Cubic LiAlFe4Se8 from first principles

LiAlFe4Se8 was derived from LiInCo4Se8 (F-43m; itself made from NiCo2S4 by substitution) by replacing In by Al, then replacing Co by Fe.

The geometry is from PBEsol (420 eV cutoff) under symmetry constraints. Values from the machine-learned potential SevenNet-l3i5 follow a separate relaxation.

Computing times, on virtual CPUs of a shared Intel Xeon (Granite Rapids) server
Method | k-points | One run
PBEsol | 5×5×5 | 2.1 min on 2 CPUs
SevenNet-l3i5 | n/a | under 1 s on 1 CPU
One run is the wall time to compute the 14-atom cell from scratch, at fixed geometry with those k-points, plus any analysis of its bands, orbitals and charges, which differs between methods.

Bulk LiAlFe4Se8 was computed with parallel spins. At its relaxed geometry under PBEsol, the lower of two antiparallel starts ends within 15 meV per magnetic atom, so the true order is left open.

The crystal is cubic (F-43m). Its primitive cell in extended XYZ format, in Å:
14
Lattice="0 5.0329 5.0329 5.0329 0 5.0329 5.0329 5.0329 0" pbc="T T T"
Li 7.549 7.549 7.549
Fe 3.844 6.222 6.222
Fe 3.844 3.844 3.844
Fe 6.222 3.844 6.222
Fe 6.222 6.222 3.844
Se 6.172 3.894 3.894
Se 1.406 1.406 1.406
Se 3.627 1.406 3.627
Se 3.627 3.627 1.406
Se 3.894 6.172 3.894
Se 3.894 3.894 6.172
Se 1.406 3.627 3.627
Se 6.172 6.172 6.172
Al 0 0 0

At 0 K, SevenNet-l3i5 finds no imaginary vibration at the zone centre.

Formation energy (eV/atom): PBEsol gives −0.407, SevenNet-l3i5 gives −0.395
Spin moment per atom (μB): PBEsol gives 0.29
Volume per atom (Å³): PBEsol gives 18.21, SevenNet-l3i5 gives 19.35
Bulk modulus (GPa): SevenNet-l3i5 gives 71

It has no band gap in PBEsol, and the states at the Fermi level are mainly Fe d. r2SCAN in a DFT program has no result, as it didn't converge within the allowed steps.